Relaxed structures from a DFT study of Ta on Ge's site in GeSi (F-43m)

They can include metastable forms and reference structures, such as a clean host or a free molecule. Learned potentials proposed many of the starting structures, and made any amorphous part.

A periodic cell (Ge63Si64Ta, atomic moments summing to 0.6 μB), relaxed in r2SCAN:
128
Lattice="-11.0936 0 11.0936 0 11.0936 11.0936 -11.0936 11.0936 0" pbc="T T T"
Ge -2.803 2.804 0
Ge -5.547 5.548 0.005
Ge -5.548 2.773 2.776
Ge -0.011 2.797 2.788
Ge -8.318 5.542 2.777
Ge -2.774 5.551 2.776
Ge -5.543 8.319 2.776
Ge -8.298 11.079 2.783
Si -4.159 4.16 4.16
Si -6.934 6.934 4.16
Si -9.711 9.706 4.154
Si -12.481 12.478 4.158
Ge -5.548 0 5.548
Ge -8.32 2.771 5.55
Ge -2.774 2.771 5.546
Ge -11.09 5.549 5.545
Ge -5.547 5.547 5.546
Ge -0.003 5.548 5.55
Ge -13.866 8.322 5.544
Ge -8.325 8.323 5.543
Ge -11.092 11.095 5.543
Ge -5.547 11.086 5.548
Ge -8.322 13.863 5.54
Ge -2.769 8.322 5.551
Si -6.933 4.16 6.934
Si -9.707 6.936 6.932
Si -4.16 6.933 6.933
Si -12.478 9.708 6.929
Si -6.936 9.703 6.932
Si -15.254 12.479 6.933
Si -9.706 12.479 6.932
Si -12.482 15.25 6.933
Ge -11.083 2.795 8.31
Ge -5.546 2.772 8.319
Ge -13.867 5.548 8.322
Ge -2.776 5.543 8.318
Ge -8.319 5.551 8.318
Ge -16.633 8.318 8.318
Ge -11.095 8.322 8.319
Ge -5.55 8.319 8.319
Ge -19.391 11.1 8.311
Ge -13.867 11.092 8.318
Ge -8.321 11.092 8.319
Ge -2.796 11.077 8.311
Ge -11.095 13.865 8.319
Ge -5.546 13.867 8.321
Ge -8.317 16.633 8.32
Ge -11.101 19.388 8.313
Si -9.7 4.169 9.709
Si -12.479 6.935 9.707
Si -6.934 6.934 9.707
Si -15.253 9.708 9.707
Si -9.707 9.706 9.706
Si -4.169 9.697 9.713
Si -18.021 12.484 9.713
Si -12.48 12.476 9.706
Si -6.936 12.48 9.705
Si -9.706 15.249 9.706
Si -15.255 15.251 9.706
Si -12.488 18.016 9.712
Ta -11.09 0.007 11.092
Ge -8.291 2.806 11.095
Ge -11.094 5.549 11.094
Ge -5.547 5.548 11.09
Ge -13.867 8.322 11.094
Ge -8.321 8.322 11.094
Ge -16.637 11.095 11.097
Ge -11.094 11.092 11.094
Ge -5.55 11.095 11.092
Ge -13.866 13.866 11.092
Ge -8.321 13.866 11.096
Ge -11.094 16.635 11.094
Ge -13.901 19.379 11.097
Ge -8.285 19.376 11.092
Si -12.487 4.168 12.478
Si -15.252 6.934 12.481
Si -9.708 6.934 12.48
Si -18.018 9.697 12.475
Si -12.48 9.705 12.482
Si -6.934 9.707 12.48
Si -20.739 12.543 12.532
Si -15.25 12.481 12.483
Si -9.706 12.476 12.482
Si -4.166 12.484 12.477
Si -12.48 15.249 12.482
Si -18.01 15.27 12.482
Si -6.932 15.251 12.482
Si -15.272 18.009 12.488
Si -9.699 18.015 12.476
Si -12.543 20.741 12.523
Ge -8.32 5.549 13.866
Ge -11.092 8.322 13.869
Ge -5.554 8.318 13.87
Ge -13.866 11.092 13.869
Ge -8.32 11.092 13.87
Ge -2.797 11.101 13.88
Ge -16.64 13.867 13.867
Ge -11.092 13.865 13.869
Ge -13.87 16.633 13.868
Ge -11.086 19.39 13.873
Si -12.479 6.935 15.255
Si -15.25 9.703 15.256
Si -9.708 9.708 15.258
Si -18.016 12.476 15.258
Si -12.48 12.479 15.255
Si -6.934 12.479 15.255
Si -15.251 15.245 15.258
Si -9.705 15.249 15.256
Si -20.801 15.264 15.26
Si -18.028 18.023 15.26
Si -12.483 18.017 15.256
Si -15.264 20.798 15.259
Ge -8.321 8.321 16.644
Ge -11.095 11.095 16.646
Ge -13.865 13.863 16.648
Ge -16.64 16.633 16.641
Si -12.475 9.705 18.033
Si -15.263 12.476 18.023
Si -9.705 12.477 18.032
Si -18.028 15.245 18.024
Si -12.479 15.263 18.022
Si -20.797 18.016 18.025
Si -15.251 18.023 18.022
Si -18.017 20.798 18.024
Si -12.543 12.539 20.752
Si -15.27 15.27 20.8
Si -18.007 18.008 20.793
Si -20.739 20.736 20.758

A periodic cell (Ge63Si64Ta, atomic moments summing to 0.6 μB), relaxed in r2SCAN:
128
Lattice="-11.0936 0 11.0936 0 11.0936 11.0936 -11.0936 11.0936 0" pbc="T T T"
Ge -5.538 5.54 0.006
Ge -8.276 8.274 0.001
Ge -2.797 0.03 2.797
Ge -5.547 2.774 2.778
Ge -8.317 5.544 2.776
Ge -2.773 5.553 2.779
Si -9.708 9.71 4.15
Si -4.158 4.163 4.162
Si -6.934 6.939 4.16
Si -12.472 12.49 4.167
Ge -8.32 2.773 5.548
Ge -11.089 5.545 5.549
Ge -5.546 5.549 5.547
Ge -13.863 8.32 5.543
Ge -8.321 8.327 5.543
Ge -11.091 11.09 5.543
Ge -5.544 11.093 5.548
Ge -13.864 13.868 5.549
Ge -8.319 13.864 5.544
Ge -11.094 16.639 5.549
Ge -5.544 0.004 5.55
Si -6.931 4.163 6.933
Si -9.704 6.941 6.93
Si -4.158 6.938 6.934
Si -12.479 9.709 6.931
Si -6.932 9.71 6.933
Si -15.249 12.484 6.936
Si -9.706 12.48 6.93
Si -12.479 15.254 6.936
Ge -8.29 0.03 8.304
Ge -11.082 2.801 8.307
Ge -5.543 2.775 8.32
Ge -13.865 5.55 8.321
Ge -8.316 5.554 8.315
Ge -16.635 8.319 8.321
Ge -11.091 8.322 8.319
Ge -5.545 8.323 8.32
Ge -13.864 11.092 8.32
Ge -8.319 11.094 8.318
Ge -2.775 11.094 8.324
Ge -11.091 13.863 8.319
Ge -5.543 13.865 8.324
Ge -13.865 16.64 8.32
Ge -8.315 16.63 8.32
Ge -11.097 19.384 8.31
Si -9.699 4.177 9.706
Si -12.477 6.939 9.707
Si -6.931 6.939 9.706
Si -15.25 9.709 9.707
Si -9.706 9.712 9.706
Si -4.161 9.708 9.71
Si -18.016 12.494 9.717
Si -12.479 12.482 9.706
Si -6.931 12.479 9.707
Si -9.703 15.248 9.707
Si -15.251 15.256 9.706
Si -12.481 18.016 9.714
Ge -13.883 2.8 11.099
Ge -8.299 2.804 11.093
Ge -5.55 5.543 11.091
Ge -11.091 5.552 11.096
Ge -13.865 8.321 11.096
Ge -8.319 8.322 11.092
Ge -16.637 11.092 11.095
Ge -11.092 11.095 11.094
Ge -5.547 11.091 11.097
Ge -13.867 13.864 11.093
Ge -8.315 13.863 11.096
Ge -11.09 16.63 11.095
Ge -13.901 19.375 11.092
Ta -11.091 22.092 11.086
Si -12.483 4.176 12.484
Si -15.252 6.939 12.484
Si -9.704 6.94 12.482
Si -18.024 9.706 12.478
Si -12.478 9.71 12.482
Si -6.934 9.708 12.483
Si -20.785 12.546 12.496
Si -15.252 12.481 12.481
Si -9.704 12.482 12.482
Si -4.168 12.492 12.475
Si -12.479 15.249 12.482
Si -18.017 15.268 12.484
Si -6.931 15.254 12.483
Si -15.271 18.005 12.484
Si -9.7 18.016 12.476
Si -12.575 20.733 12.555
Ge -11.099 2.804 13.887
Ge -8.316 5.554 13.871
Ge -16.638 8.324 13.869
Ge -11.092 8.322 13.87
Ge -19.409 11.096 13.862
Ge -13.864 11.094 13.868
Ge -8.319 11.094 13.87
Ge -16.638 13.866 13.867
Ge -11.091 13.863 13.87
Ge -13.866 16.632 13.868
Ge -16.639 19.413 13.868
Ge -11.087 19.384 13.879
Si -12.479 6.94 15.259
Si -15.249 9.71 15.256
Si -9.703 9.707 15.257
Si -18.024 12.482 15.252
Si -12.477 12.479 15.258
Si -6.933 12.483 15.256
Si -20.796 15.268 15.263
Si -15.253 15.252 15.26
Si -9.705 15.254 15.255
Si -18.025 18.034 15.259
Si -12.478 18.012 15.261
Si -15.26 20.805 15.261
Ge -13.862 8.327 16.647
Ge -11.09 11.09 16.644
Ge -13.862 13.864 16.645
Ge -16.639 16.641 16.642
Ge -19.413 19.414 16.648
Si -12.474 9.711 18.037
Si -15.252 12.482 18.03
Si -9.71 12.487 18.025
Si -18.022 15.25 18.025
Si -12.478 15.265 18.024
Si -20.798 18.013 18.023
Si -15.249 18.031 18.026
Si -18.016 20.804 18.025
Si -20.699 20.724 20.726
Si -12.496 12.54 20.784
Si -15.257 15.265 20.801
Si -18 18 20.795

A periodic cell (Ge26Si27Ta, charge +1), relaxed in HSE06:
54
Lattice="-8.3202 0 8.3202 0 8.3202 8.3202 -8.3202 8.3202 0" pbc="T T T"
Ge -2.686 2.691 0.008
Ta -7.893 7.809 0.43
Ge -2.848 0.068 2.822
Ge -0.046 2.834 2.796
Si -4.183 4.196 4.138
Si -6.954 6.976 4.128
Si -9.71 9.73 4.166
Ge -5.497 0.069 5.47
Ge -2.797 2.796 5.521
Ge -0.063 5.497 5.456
Ge -5.57 5.578 5.515
Ge -8.331 8.333 5.541
Ge -8.319 2.692 5.635
Ge -11.082 5.537 5.559
Ge -5.545 11.095 5.557
Si -6.949 4.192 6.903
Si -9.709 6.948 6.931
Si -4.178 6.971 6.894
Si -12.471 9.729 6.928
Si -6.94 9.717 6.929
Si -9.72 12.477 6.918
Ge -5.522 2.835 8.269
Ge -2.865 5.495 8.253
Ge -8.325 5.553 8.315
Ge -11.098 8.332 8.308
Ge -5.555 8.325 8.313
Ge -8.336 11.095 8.304
Si -9.735 4.193 9.694
Si -6.944 6.95 9.697
Si -12.51 6.977 9.688
Si -9.712 9.717 9.7
Si -4.19 9.745 9.688
Si -15.28 9.892 9.677
Si -12.491 12.469 9.723
Si -6.967 12.514 9.674
Si -9.963 15.222 9.726
Ge -11.124 5.579 11.072
Ge -5.56 5.553 11.08
Ge -8.328 8.326 11.086
Ge -13.88 8.381 11.08
Ge -11.084 11.095 11.095
Ge -5.573 11.137 11.069
Ge -8.356 13.89 11.076
Si -9.744 6.971 12.463
Si -12.438 9.729 12.522
Si -6.955 9.747 12.453
Si -9.704 12.444 12.525
Si -15.238 12.471 12.47
Si -12.476 15.227 12.484
Ge -11.004 8.362 13.957
Si -15.23 15.224 14.998
Si -12.435 12.442 15.258
Si -9.42 9.47 15.547
Ge -13.885 13.893 16.609

A periodic cell (Ge26Si27Ta, net moment 1 μB), relaxed in HSE06:
54
Lattice="-8.3202 0 8.3202 0 8.3202 8.3202 -8.3202 8.3202 0" pbc="T T T"
Ge -2.798 0.044 2.8
Ge -5.545 2.777 2.776
Si -6.938 6.947 4.138
Si -4.161 4.181 4.159
Si -9.696 9.726 4.168
Ge -5.523 0.043 5.526
Ge -8.317 2.787 5.549
Ge -2.777 2.779 5.544
Ge -5.548 5.569 5.539
Ge -8.319 8.315 5.541
Ge -5.548 11.091 5.549
Ge -8.328 13.842 5.536
Si -6.93 4.185 6.923
Si -9.707 6.939 6.931
Si -4.15 6.947 6.929
Si -12.472 9.725 6.945
Si -6.932 9.703 6.931
Si -9.705 12.473 6.938
Ge -11.084 2.78 8.328
Ge -5.546 2.794 8.307
Ge -2.8 5.514 8.31
Ge -8.319 5.552 8.321
Ge -11.096 8.316 8.32
Ge -5.543 8.315 8.32
Ge -8.32 11.079 8.319
Ge -5.514 13.822 8.324
Ta -8.296 16.466 8.343
Si -9.715 4.185 9.712
Si -12.493 6.944 9.704
Si -6.933 6.941 9.71
Si -9.708 9.704 9.709
Si -4.167 9.726 9.696
Si -15.278 9.788 9.688
Si -12.494 12.473 9.704
Si -6.936 12.471 9.701
Si -9.825 15.184 9.805
Ge -8.331 2.799 11.101
Ge -11.096 5.568 11.097
Ge -13.882 8.347 11.073
Ge -8.321 8.316 11.101
Ge -11.094 11.091 11.089
Ge -8.318 13.836 11.106
Ge -13.868 13.866 11.098
Si -9.708 6.948 12.498
Si -12.481 9.715 12.479
Si -6.945 9.726 12.476
Si -15.258 12.478 12.479
Si -9.703 12.469 12.486
Si -12.48 15.265 12.483
Ge -11.079 8.35 13.884
Ge -11.09 13.863 13.864
Si -15.138 15.178 15.157
Si -9.668 9.751 15.288
Si -12.457 12.461 15.255

A periodic cell (Ge26Si27Ta, charge -1, net moment 2 μB), relaxed in HSE06:
54
Lattice="-8.3202 0 8.3202 0 8.3202 8.3202 -8.3202 8.3202 0" pbc="T T T"
Ge -5.531 5.528 0.002
Ge -2.776 0.003 2.778
Si -6.929 6.948 4.149
Si -4.16 4.171 4.159
Si -9.704 9.716 4.157
Ge -5.543 0.003 5.545
Ge -5.549 5.556 5.547
Ge -8.321 8.318 5.544
Ge -11.091 11.093 5.548
Ge -8.321 13.851 5.536
Si -6.931 4.162 6.928
Si -9.709 6.932 6.931
Si -4.151 6.948 6.928
Si -12.481 9.716 6.935
Si -6.927 9.712 6.928
Si -9.703 12.483 6.935
Ge -8.32 5.539 8.321
Ge -2.786 5.529 8.315
Ge -11.095 8.318 8.32
Ge -5.543 8.319 8.323
Ge -13.864 11.095 8.324
Ge -8.319 11.086 8.321
Ta -8.314 16.572 8.326
Si -9.711 4.161 9.712
Si -12.489 6.947 9.712
Si -6.93 6.932 9.71
Si -15.233 9.744 9.727
Si -9.711 9.712 9.713
Si -4.156 9.718 9.706
Si -12.49 12.48 9.689
Si -6.936 12.485 9.706
Si -9.76 15.196 9.755
Ge -11.091 5.557 11.093
Ge -8.317 8.318 11.098
Ge -13.857 8.352 11.102
Ge -16.633 11.096 11.098
Ge -11.096 11.105 11.096
Ge -5.551 11.093 11.092
Ge -13.86 13.862 11.101
Ge -8.321 13.851 11.107
Si -9.711 6.949 12.492
Si -12.479 9.718 12.481
Si -6.937 9.717 12.486
Si -15.271 12.481 12.473
Si -9.69 12.481 12.489
Si -12.48 15.281 12.481
Ge -11.101 8.352 13.861
Ge -13.864 11.105 13.865
Ge -8.331 11.096 13.865
Ge -11.099 13.862 13.861
Si -9.723 9.739 15.237
Si -15.202 15.194 15.206
Si -12.468 12.479 15.271
Ge -11.093 11.093 16.633

A periodic cell (Ge26Si27Ta, charge -2, net moment 1 μB), relaxed in HSE06:
54
Lattice="-8.3202 0 8.3202 0 8.3202 8.3202 -8.3202 8.3202 0" pbc="T T T"
Ge -8.318 11.117 2.806
Si -6.927 6.945 4.142
Si -9.719 9.707 4.141
Si -4.163 4.166 4.159
Ge -5.55 5.553 5.547
Ge -8.322 8.32 5.532
Ge -11.105 11.072 5.546
Ge -8.331 13.858 5.551
Si -6.932 4.153 6.926
Si -9.708 6.936 6.927
Si -4.149 6.941 6.931
Si -12.506 9.705 6.927
Si -6.932 9.71 6.931
Si -9.722 12.479 6.927
Ta -8.319 0.058 8.312
Ge -8.322 5.534 8.318
Ge -11.104 8.319 8.314
Ge -5.538 8.317 8.323
Ge -13.864 11.089 8.334
Ge -8.321 11.096 8.318
Ge -11.099 13.851 8.329
Si -9.715 4.154 9.708
Si -12.497 6.945 9.704
Si -6.936 6.935 9.71
Si -9.71 9.711 9.707
Si -4.141 9.708 9.711
Si -12.499 12.492 9.689
Si -6.923 12.484 9.708
Si -9.678 15.212 9.666
Si -15.233 9.77 9.779
Ge -11.098 5.554 11.088
Ge -8.322 8.319 11.107
Ge -13.848 8.357 11.106
Ge -11.096 11.112 11.089
Ge -5.543 11.076 11.091
Ge -13.859 13.874 11.106
Ge -8.316 13.866 11.08
Ge -11.065 16.597 11.062
Si -9.719 6.944 12.494
Si -12.479 9.73 12.479
Si -6.927 9.709 12.497
Si -15.27 12.507 12.487
Si -9.696 12.516 12.463
Si -12.485 15.315 12.476
Ge -8.332 11.123 13.825
Ge -11.106 13.878 13.847
Ge -11.113 8.354 13.856
Ge -13.867 11.11 13.866
Ge -13.9 16.596 13.896
Si -9.739 9.784 15.175
Si -12.466 12.494 15.261
Si -15.291 15.201 15.283
Ge -11.107 11.094 16.622
Ge -13.862 13.852 16.624

A periodic cell (Ge26Si27Ta, charge -3), relaxed in HSE06:
54
Lattice="-8.3202 0 8.3202 0 8.3202 8.3202 -8.3202 8.3202 0" pbc="T T T"
Si -6.925 6.916 4.13
Si -9.701 9.704 4.131
Si -4.151 4.149 4.155
Ge -5.539 5.536 5.548
Ge -8.313 8.299 5.52
Ge -11.089 11.059 5.542
Ge -8.294 13.842 5.563
Si -6.921 4.138 6.926
Si -9.704 6.922 6.923
Si -4.121 6.918 6.93
Si -12.502 9.701 6.927
Si -6.92 9.687 6.924
Si -9.703 12.46 6.921
Ta -8.319 0.086 8.293
Ge -8.312 5.524 8.316
Ge -11.108 8.299 8.313
Ge -5.513 8.301 8.318
Ge -13.839 11.097 8.347
Ge -8.31 11.072 8.315
Ge -5.564 13.841 8.292
Ge -11.044 13.855 8.337
Si -9.702 4.138 9.702
Si -12.502 6.917 9.698
Si -6.918 6.923 9.706
Si -15.208 9.741 9.741
Si -9.702 9.688 9.705
Si -4.119 9.699 9.706
Si -12.462 12.504 9.681
Si -6.919 12.46 9.709
Si -9.617 15.246 9.65
Ge -11.035 16.587 11.048
Ge -11.084 5.536 11.082
Ge -13.856 8.33 11.093
Ge -8.309 8.3 11.11
Ge -16.608 11.095 11.104
Ge -11.089 11.095 11.086
Ge -5.533 11.057 11.091
Ge -8.333 13.839 11.071
Ge -13.835 13.868 11.109
Si -9.7 6.918 12.499
Si -12.481 9.701 12.463
Si -6.921 9.702 12.502
Si -15.261 12.496 12.473
Si -9.69 12.493 12.472
Si -12.471 15.332 12.473
Ge -11.107 8.334 13.839
Ge -8.336 11.101 13.841
Ge -11.108 13.867 13.841
Ge -13.86 11.093 13.855
Ge -13.9 16.586 13.905
Si -9.764 9.756 15.179
Si -12.479 12.493 15.258
Si -15.304 15.232 15.304
Ge -11.105 11.098 16.606

A periodic cell (Ge26Si27Ta, charge -2, net moment 3 μB), relaxed in HSE06:
54
Lattice="-8.3202 0 8.3202 0 8.3202 8.3202 -8.3202 8.3202 0" pbc="T T T"
Si -6.937 6.943 4.138
Si -9.712 9.719 4.147
Si -4.161 4.174 4.158
Ge -8.322 8.323 5.537
Ge -5.557 5.555 5.55
Ge -11.091 11.097 5.551
Si -6.932 4.144 6.928
Si -9.71 6.936 6.931
Si -4.144 6.934 6.934
Si -12.494 9.719 6.928
Si -6.931 9.718 6.93
Si -9.708 12.505 6.931
Ta -8.356 0.076 8.287
Ge -8.322 5.531 8.318
Ge -11.103 8.322 8.319
Ge -5.537 8.32 8.319
Ge -13.866 11.086 8.342
Ge -8.32 11.105 8.32
Ge -11.089 13.865 8.343
Si -9.709 4.143 9.71
Si -12.501 6.942 9.705
Si -6.932 6.934 9.707
Si -9.71 9.718 9.709
Si -4.149 9.719 9.709
Si -12.487 12.479 9.688
Si -6.935 12.514 9.706
Si -9.699 15.245 9.707
Si -15.203 9.71 9.762
Ge -11.088 5.555 11.084
Ge -13.847 8.339 11.115
Ge -8.32 8.32 11.101
Ge -16.616 11.087 11.099
Ge -11.101 11.102 11.103
Ge -5.554 11.099 11.085
Ge -13.862 13.857 11.098
Ge -8.344 13.87 11.091
Ge -11.085 16.625 11.085
Si -9.703 6.934 12.497
Si -12.479 9.71 12.481
Si -6.932 9.72 12.489
Si -15.267 12.48 12.475
Si -9.698 12.49 12.48
Si -12.482 15.283 12.48
Ge -11.119 8.326 13.839
Ge -8.344 11.105 13.844
Ge -13.855 11.101 13.862
Ge -16.614 13.864 13.871
Ge -11.1 13.857 13.861
Ge -13.878 16.625 13.875
Si -9.805 9.772 15.148
Si -12.477 12.49 15.267
Si -15.255 15.245 15.263
Ge -11.11 11.102 16.617
Ge -13.871 13.87 16.619

A periodic cell (Ge26Si27Ta, charge +1), relaxed in DD-RSH-CAM:
54
Lattice="-8.3202 0 8.3202 0 8.3202 8.3202 -8.3202 8.3202 0" pbc="T T T"
Ge -2.686 2.688 0.017
Ta -7.885 7.796 0.436
Ge -5.575 2.827 2.747
Ge -2.848 0.07 2.822
Ge -0.045 2.833 2.795
Si -4.178 4.191 4.142
Si -6.957 6.98 4.125
Si -9.708 9.729 4.166
Ge -5.498 0.071 5.471
Ge -2.791 2.793 5.526
Ge -0.065 5.495 5.454
Ge -5.569 5.58 5.506
Ge -8.332 8.334 5.543
Ge -8.31 2.69 5.636
Ge -11.083 5.542 5.559
Ge -5.548 11.098 5.556
Si -6.944 4.198 6.904
Si -9.708 6.948 6.932
Si -4.184 6.97 6.898
Si -12.471 9.729 6.929
Si -6.939 9.718 6.928
Si -9.717 12.479 6.921
Ge -5.523 2.832 8.269
Ge -2.866 5.492 8.251
Ge -8.325 5.553 8.315
Ge -11.096 8.334 8.307
Ge -5.559 8.324 8.315
Ge -8.336 11.093 8.303
Si -9.735 4.198 9.699
Si -6.944 6.946 9.697
Si -12.513 6.981 9.684
Si -9.712 9.718 9.701
Si -4.197 9.743 9.691
Si -15.286 9.885 9.672
Si -12.496 12.471 9.722
Si -6.973 12.52 9.669
Si -9.963 15.225 9.72
Ge -11.133 5.581 11.073
Ge -5.56 5.554 11.08
Ge -8.325 8.324 11.081
Ge -13.877 8.386 11.082
Ge -11.085 11.097 11.093
Ge -8.362 13.89 11.078
Si -6.952 9.745 12.446
Si -9.741 6.971 12.458
Si -12.433 9.731 12.528
Si -9.706 12.441 12.53
Si -15.238 12.473 12.466
Si -12.478 15.229 12.482
Ge -11 8.356 13.962
Si -15.235 15.226 14.998
Si -12.43 12.439 15.257
Si -9.412 9.467 15.555
Ge -13.883 13.892 16.604

A periodic cell (Ge26Si27Ta, net moment 1 μB), relaxed in DD-RSH-CAM:
54
Lattice="-8.3202 0 8.3202 0 8.3202 8.3202 -8.3202 8.3202 0" pbc="T T T"
Ge -2.799 0.049 2.801
Ge -5.546 2.779 2.776
Si -6.937 6.949 4.136
Si -4.161 4.181 4.16
Si -9.695 9.726 4.17
Ge -5.523 0.047 5.526
Ge -2.776 2.78 5.545
Ge -5.548 5.571 5.538
Ge -8.318 8.314 5.541
Ge -5.548 11.091 5.549
Ge -8.329 13.843 5.538
Ge -8.317 2.784 5.551
Si -6.93 4.186 6.921
Si -9.707 6.939 6.931
Si -4.148 6.949 6.928
Si -12.47 9.726 6.946
Si -6.931 9.703 6.93
Si -9.704 12.473 6.94
Ge -11.08 2.776 8.327
Ge -5.548 2.792 8.306
Ge -2.8 5.515 8.309
Ge -8.319 5.55 8.321
Ge -11.096 8.314 8.321
Ge -5.543 8.314 8.32
Ge -8.32 11.077 8.319
Ge -5.514 13.823 8.324
Ta -8.293 16.449 8.345
Si -9.716 4.186 9.712
Si -12.495 6.946 9.704
Si -6.933 6.94 9.71
Si -9.708 9.703 9.71
Si -4.168 9.727 9.695
Si -15.29 9.784 9.677
Si -12.496 12.473 9.703
Si -6.937 12.472 9.7
Si -9.827 15.187 9.805
Ge -8.333 2.798 11.1
Ge -11.096 5.57 11.098
Ge -8.321 8.315 11.101
Ge -13.886 8.351 11.068
Ge -11.094 11.091 11.089
Ge -8.318 13.837 11.104
Ge -13.868 13.866 11.098
Si -9.709 6.95 12.5
Si -12.481 9.715 12.479
Si -6.946 9.727 12.475
Si -15.259 12.478 12.478
Si -9.702 12.469 12.486
Si -12.48 15.268 12.483
Ge -11.074 8.355 13.889
Ge -11.09 13.863 13.863
Si -15.137 15.18 15.157
Si -9.654 9.744 15.301
Si -12.455 12.46 15.256

A periodic cell (Ge26Si27Ta, charge -1, net moment 2 μB), relaxed in DD-RSH-CAM:
54
Lattice="-8.3202 0 8.3202 0 8.3202 8.3202 -8.3202 8.3202 0" pbc="T T T"
Ge -5.532 5.529 0.004
Ge -2.775 0.007 2.777
Ge -8.32 5.532 2.786
Si -6.928 6.95 4.147
Si -4.16 4.172 4.159
Si -9.703 9.717 4.158
Ge -5.544 0.007 5.546
Ge -5.549 5.557 5.547
Ge -8.32 8.316 5.544
Ge -11.091 11.093 5.548
Ge -8.323 13.852 5.537
Si -6.931 4.162 6.927
Si -9.708 6.932 6.932
Si -4.15 6.949 6.926
Si -12.48 9.716 6.936
Si -6.927 9.712 6.928
Si -9.703 12.482 6.936
Ge -8.32 5.537 8.321
Ge -2.785 5.53 8.314
Ge -11.095 8.316 8.321
Ge -5.543 8.317 8.322
Ge -13.866 11.092 8.323
Ge -8.319 11.085 8.321
Ta -8.313 16.561 8.327
Si -9.712 4.161 9.712
Si -12.49 6.949 9.713
Si -6.93 6.932 9.709
Si -15.24 9.74 9.719
Si -9.711 9.712 9.713
Si -4.157 9.719 9.705
Si -12.491 12.48 9.687
Si -6.937 12.485 9.705
Si -9.76 15.198 9.754
Ge -11.091 5.558 11.093
Ge -8.318 8.317 11.098
Ge -13.86 8.355 11.1
Ge -16.633 11.093 11.096
Ge -11.095 11.106 11.095
Ge -5.551 11.093 11.092
Ge -13.86 13.862 11.101
Si -9.712 6.95 12.493
Si -12.479 9.72 12.481
Si -6.938 9.719 12.486
Si -15.272 12.482 12.472
Si -9.689 12.481 12.489
Si -12.48 15.284 12.481
Ge -11.098 8.356 13.864
Ge -13.864 11.106 13.866
Ge -8.332 11.093 13.868
Ge -11.099 13.862 13.86
Si -9.715 9.732 15.245
Si -15.202 15.196 15.205
Si -12.467 12.478 15.272
Ge -11.091 11.09 16.633

A periodic cell (Ge26Si27Ta, charge -2, net moment 1 μB), relaxed in DD-RSH-CAM:
54
Lattice="-8.3202 0 8.3202 0 8.3202 8.3202 -8.3202 8.3202 0" pbc="T T T"
Ge -8.32 11.115 2.805
Si -6.927 6.946 4.142
Si -9.718 9.708 4.143
Si -4.163 4.168 4.159
Ge -5.55 5.553 5.548
Ge -8.321 8.318 5.533
Ge -11.107 11.072 5.544
Ge -8.333 13.857 5.552
Si -6.933 4.154 6.926
Si -9.707 6.935 6.927
Si -4.149 6.943 6.93
Si -12.504 9.705 6.928
Si -6.931 9.71 6.93
Si -9.72 12.476 6.926
Ta -8.318 0.058 8.313
Ge -8.322 5.532 8.318
Ge -11.102 8.317 8.315
Ge -5.539 8.315 8.323
Ge -13.865 11.088 8.331
Ge -8.321 11.093 8.319
Ge -11.099 13.848 8.324
Ge -5.541 13.849 8.308
Si -9.715 4.155 9.708
Si -12.497 6.946 9.704
Si -6.937 6.934 9.71
Si -9.71 9.711 9.708
Si -4.143 9.709 9.71
Si -12.5 12.492 9.689
Si -6.925 12.481 9.708
Si -9.682 15.212 9.665
Si -15.233 9.769 9.777
Ge -11.098 5.554 11.088
Ge -8.322 8.317 11.106
Ge -13.847 8.357 11.106
Ge -11.094 11.114 11.088
Ge -5.542 11.075 11.093
Ge -13.858 13.874 11.107
Ge -8.315 13.866 11.078
Ge -11.064 16.602 11.061
Si -9.719 6.945 12.494
Si -12.479 9.736 12.479
Si -6.928 9.711 12.496
Si -15.27 12.508 12.486
Si -9.695 12.517 12.463
Si -12.485 15.318 12.476
Ge -8.333 11.121 13.826
Ge -11.106 13.879 13.847
Ge -11.114 8.355 13.856
Ge -13.868 11.112 13.867
Ge -13.901 16.6 13.897
Si -9.738 9.782 15.179
Si -12.465 12.495 15.261
Si -15.287 15.2 15.282
Ge -11.105 11.093 16.624

A periodic cell (Ge26Si27Ta, charge -3), relaxed in DD-RSH-CAM:
54
Lattice="-8.3202 0 8.3202 0 8.3202 8.3202 -8.3202 8.3202 0" pbc="T T T"
Si -6.931 6.92 4.133
Si -9.699 9.705 4.138
Si -4.151 4.149 4.157
Ge -5.536 5.542 5.546
Ge -8.316 8.297 5.529
Ge -11.093 11.057 5.543
Ge -8.303 13.835 5.565
Si -6.916 4.143 6.923
Si -9.706 6.908 6.922
Si -4.122 6.922 6.935
Si -12.499 9.7 6.933
Si -6.912 9.687 6.92
Si -9.702 12.445 6.926
Ta -8.317 0.097 8.288
Ge -8.31 5.518 8.315
Ge -11.101 8.296 8.309
Ge -5.519 8.296 8.321
Ge -13.842 11.097 8.344
Ge -8.309 11.057 8.314
Ge -5.569 13.84 8.301
Ge -11.034 13.858 8.332
Si -9.707 4.146 9.704
Si -12.499 6.923 9.694
Si -6.918 6.912 9.709
Si -15.216 9.741 9.736
Si -9.708 9.69 9.708
Si -4.123 9.699 9.701
Si -6.921 12.445 9.706
Si -12.46 12.507 9.675
Si -9.61 15.255 9.651
Ge -11.031 16.596 11.045
Ge -11.088 5.541 11.087
Ge -13.86 8.328 11.091
Ge -8.308 8.3 11.104
Ge -16.616 11.095 11.101
Ge -11.092 11.101 11.088
Ge -5.529 11.055 11.093
Ge -8.326 13.836 11.066
Ge -13.827 13.867 11.112
Si -9.695 6.923 12.498
Si -12.481 9.703 12.46
Si -6.925 9.704 12.498
Si -15.26 12.497 12.469
Si -9.69 12.495 12.474
Si -12.472 15.34 12.475
Ge -11.107 8.332 13.838
Ge -8.331 11.102 13.844
Ge -11.115 13.864 13.836
Ge -13.856 11.097 13.851
Ge -13.909 16.595 13.912
Si -9.758 9.754 15.181
Si -12.479 12.494 15.261
Si -15.308 15.227 15.302
Ge -11.101 11.097 16.609
